Computed properties of BaPtGa (P-6m2)

BaPtGa was built from BaPtZn (P-6m2) by replacing Zn by Ga.

The geometry is from r2SCAN (our DFT code, 500 eV cutoff) under symmetry constraints. Values from PBEsol (our DFT code) follow a separate relaxation.

Computing times, on virtual CPUs of a shared Intel Xeon server
Method | k-points | One run
r2SCAN (our DFT code) | 11×11×9 | 97 s on 1 CPU
PBEsol (our DFT code) | 11×11×9 | 43 s on 1 CPU
MGGAC (VASP) | 11×11×9 | not given
rSCAN (GPAW) | 11×11×9 | not given
HSE06 (our DFT code) | 9×9×7 | 70 s on 4 CPUs
HSEsol+SOC (our DFT code) | 9×9×7 | 3 min on 12 CPUs
One run is the wall time to compute the 3-atom cell from scratch, at fixed geometry with those k-points, plus any analysis of its bands, orbitals and charges, which differs between methods.

The plasma energy is the unscreened one, from the bands' slopes on the Fermi surface, which was sampled on a fine grid of its own, and not on the k-mesh. It is not the plasmon's energy, which is shifted by transitions between bands. Among metals that have been measured, Drude fits to optical data mostly come within 10% of such values for simple and noble metals. They are up to about 40% lower for transition metals and their compounds, and lower still for strongly correlated ones. The mean over directions is a root mean square, and can be far from the value in any one direction: here the values in the basal plane and along c differ by a factor of up to 1.5. Spin-orbit coupling can matter with Pt: in tests on metals with 5d elements, it lowered the plasma energy by 5% typically and 17% at most. The resistivity is only the part that phonons cause in a perfect, ordered crystal, by the Boltzmann equation with harmonic phonons and no thermal expansion. In tests, half of 74 compounds measured 1.1 to 2 times r2SCAN's value, or 1.2 to 2.1 times PBEsol's, in part from their defects. A quarter measured more, carbides often several times as much, and a few about a third less than was computed. Spin-orbit coupling is left out, and can matter with Pt: in tests with Ta, W, Re, Ir and Pt, leaving it out put the resistivity 4 to 36% low. The mean over directions is the inverse of the mean conductivity, and is near a polycrystal's value.

Property | Method and value
Formation energy (eV/atom) | r2SCAN gives −0.831, PBEsol gives −0.720
Volume per atom (Å³) | r2SCAN gives 26.72, PBEsol gives 25.66
Resistivity from phonons at 300 K (mean over directions), in μΩ cm | r2SCAN gives 42.9, PBEsol gives 38.2
Drude plasma energy (mean over directions), in eV | r2SCAN gives 4.43, PBEsol gives 4.44

It has no band gap in r2SCAN. It has none in HSE06 or HSEsol+SOC either. Local-orbital BLYP in the program SIESTA disagrees on the volume per atom, giving 28.79 Å³.

At 0 K, r2SCAN finds no imaginary vibration in a supercell of 144 atoms.

The crystal is hexagonal (P-6m2). Its primitive cell in POSCAR format:
BaPtGa
1.0
4.3856 0 0
-2.1928 3.7981 0
0 0 4.8132
Ga Ba Pt
1 1 1
Direct
0.6667 0.3333 0.5
0 0 0
0.3333 0.6667 0.5